Relaxed structures: TaMo2S3Se3

One point defect at a time was put into TaMo2S3Se3: Se vacancy (site 2 of 3); Ta-on-Mo antisite (next to 1 S and 5 Se); Se interstitial. The perfect cell has 27 atoms. Its lattice was held, and the atoms relaxed.

TaMo2S3Se3 (Cm), relaxed in rVV10:
{"group": "Cm", "cell": {"a": 12.746, "b": 3.35, "c": 9.905, "beta": 120.1}, "sites": [["Mo", "2a", 0.168, 0.5, 0.3308], ["Mo", "2a", 0.334, 0, 0.6667], ["S", "2a", 0.0064, 0, 0.2539], ["S", "2a", 0.0519, 0.5, 0.8591], ["S", "2a", 0.2223, 0, 0.1939], ["Se", "2a", 0.1608, 0.5, 0.5843], ["Se", "2a", 0.3223, 0, 0.9211], ["Se", "2a", 0.3969, 0.5, 0.524], ["Ta", "2a", 0.0014, 0, 0.0002]]}

A neutral Se vacancy (site 2 of 3) in TaMo2S3Se3 (Cm), 27-atom cell, relaxed in r2SCAN+D3(BJ):
26
Lattice="6.3152 -4.9501 0.0926 6.3152 4.9501 0.0926 -5.08 0 8.3767" pbc="T T T"
Ta 6.338 -1.686 0.097
Ta 6.338 1.686 0.097
Ta 12.613 0 0.184
Se 1.834 -1.602 0.772
Se 8.156 0 0.79
Se 1.834 1.602 0.772
S 5.009 0 1.242
S 4.941 -3.292 1.282
S 4.941 3.292 1.282
Mo 0.367 -1.606 2.857
Mo 6.76 0 2.918
Mo 0.367 1.606 2.857
Se 2.152 -3.225 3.562
Se 2.152 3.225 3.562
Se -1.148 0 3.997
Se 5.212 -1.65 4.07
Se 5.212 1.65 4.07
Mo 0.771 0 5.586
Mo 0.792 -3.275 5.66
Mo 0.792 3.275 5.66
S 2.419 -1.602 6.286
S 2.419 1.602 6.286
S 8.747 0 6.44
S -0.569 -1.611 6.796
S -0.569 1.611 6.796
S 5.739 0 6.884

A neutral Se vacancy (site 2 of 3) in TaMo2S3Se3 (Cm), 27-atom cell, relaxed in rVV10:
26
Lattice="6.3719 -5.0243 0.106 6.3719 5.0243 0.106 -5.1094 0 8.4856" pbc="T T T"
Se 1.869 -1.63 0.776
Se 8.253 0 0.81
Se 1.869 1.63 0.776
S 4.987 -3.341 1.309
S 5.048 0 1.276
S 4.987 3.341 1.309
Mo 0.378 -1.63 2.896
Mo 0.378 1.63 2.896
Mo 6.826 0 2.973
Se 2.196 -3.269 3.611
Se 2.196 3.269 3.611
Se 5.248 -1.675 4.144
Se -1.164 0 4.063
Se 5.248 1.675 4.144
Mo 0.809 -3.322 5.743
Mo 0.779 0 5.689
Mo 0.809 3.322 5.743
S 2.462 -1.626 6.374
S 2.462 1.626 6.374
S 8.844 0 6.543
S -0.579 -1.642 6.902
S -0.579 1.642 6.902
S 5.795 0 6.997
Ta 1.284 -1.702 8.587
Ta 1.284 1.702 8.587
Ta 7.616 0 8.696

A neutral Ta-on-Mo antisite (next to 1 S and 5 Se) in TaMo2S3Se3 (Cm), 27-atom cell, relaxed in r2SCAN+D3(BJ):
27
Lattice="6.3152 -4.9501 0.0926 6.3152 4.9501 0.0926 -5.08 0 8.3767" pbc="T T T"
Se 1.82 -1.652 0.705
Se 1.818 1.65 0.673
Se 8.135 0.002 0.797
S 4.946 -3.3 1.238
S 4.953 0.001 1.264
S 4.953 3.299 1.264
Ta 0.403 1.65 2.842
Mo 6.72 0.028 2.928
Mo 6.72 3.272 2.928
Se 2.171 -3.3 3.556
Se 2.179 -0.028 3.562
Se 2.179 3.328 3.562
Se -1.112 -0.028 4.02
Se 5.203 -1.622 4.113
Se 5.207 1.65 4.103
Mo 0.8 -0.006 5.676
Mo 7.115 -1.644 5.768
Mo 7.112 1.65 5.756
S 2.448 -1.651 6.338
S 2.443 1.65 6.344
S 8.763 0.001 6.431
S -0.587 -1.652 6.794
S -0.58 1.65 6.796
S 5.728 0.002 6.886
Ta 1.216 -1.64 8.431
Ta 7.531 -0.01 8.524
Ta 1.217 1.65 8.459

A neutral Ta-on-Mo antisite (next to 1 S and 5 Se) in TaMo2S3Se3 (Cm), 27-atom cell, relaxed in rVV10:
27
Lattice="6.3719 -5.0243 0.106 6.3719 5.0243 0.106 -5.1094 0 8.4856" pbc="T T T"
Se 1.857 -1.677 0.709
Se 1.855 1.675 0.677
Se 8.229 0.002 0.815
S 4.985 -3.35 1.267
S 4.991 0.001 1.293
S 4.991 3.349 1.293
Ta 0.41 1.675 2.88
Mo 6.784 0.026 2.98
Mo 6.784 3.323 2.98
Se 2.212 -3.35 3.604
Se 2.221 -0.026 3.612
Se 2.221 3.375 3.612
Se -1.133 -0.027 4.083
Se 5.239 -1.648 4.189
Se 5.244 1.675 4.177
Mo 0.817 -0.007 5.762
Mo 7.189 -1.668 5.868
Mo 7.186 1.675 5.855
S 2.49 -1.676 6.431
S 2.486 1.675 6.435
S 8.862 0.001 6.537
S -0.592 -1.677 6.896
S -0.584 1.675 6.897
S 5.78 0.002 7.002
Ta 1.241 -1.663 8.553
Ta 1.242 1.675 8.578
Ta 7.613 -0.012 8.659

A neutral Se interstitial in TaMo2S3Se3 (Cm), 27-atom cell, relaxed in r2SCAN+D3(BJ):
28
Lattice="6.3152 -4.9501 0.0926 6.3152 4.9501 0.0926 -5.08 0 8.3767" pbc="T T T"
Ta 12.552 0.042 0.191
Se 1.759 -1.6 0.707
Se 1.806 1.667 0.783
Se 8.115 0.1 0.853
S 4.888 -3.194 1.161
S 4.885 0.013 1.16
S 4.87 3.361 1.26
Mo 6.583 -3.227 2.877
Mo 6.59 0.059 2.875
Mo 6.627 3.362 2.911
Se 2.041 0.107 3.46
Se 8.316 -1.585 3.624
Se 8.363 1.678 3.578
Se 5.041 -1.58 4.012
Se -1.237 0.067 3.952
Se 5.089 1.706 4.052
Mo 0.68 0.246 5.578
Mo 6.906 -1.591 5.728
Mo 7.012 1.533 5.689
Se 2.846 -0.58 6.309
S 2.314 1.918 6.321
S 8.642 -0.156 6.405
S 2.702 -2.661 6.464
S -0.472 -1.586 6.708
S -0.687 1.718 6.843
S 5.663 0.062 6.956
Ta 1.29 -1.598 8.403
Ta 1.137 1.72 8.464

A neutral Se interstitial in TaMo2S3Se3 (Cm), 27-atom cell, relaxed in rVV10:
28
Lattice="6.3719 -5.0243 0.106 6.3719 5.0243 0.106 -5.1094 0 8.4856" pbc="T T T"
Ta 12.667 0.041 0.218
Se 1.796 -1.626 0.71
Se 1.842 1.692 0.797
Se 8.208 0.099 0.877
S 4.925 -3.243 1.192
S 4.922 0.014 1.192
S 4.908 3.41 1.29
Mo 6.644 -3.278 2.93
Mo 6.653 0.062 2.93
Mo 6.69 3.411 2.963
Se 2.08 0.107 3.504
Se 8.461 1.705 3.641
Se 8.411 -1.609 3.686
Se -1.262 0.066 4.012
Se 5.076 -1.604 4.082
Se 5.123 1.732 4.128
Mo 0.69 0.255 5.658
Mo 6.974 -1.615 5.823
Mo 7.083 1.552 5.784
Se 2.896 -0.581 6.388
S 2.354 1.953 6.413
S 8.741 -0.164 6.508
S 2.743 -2.697 6.565
S -0.472 -1.61 6.805
S -0.691 1.746 6.945
S 5.72 0.062 7.074
Ta 1.314 -1.623 8.526
Ta 1.162 1.744 8.586
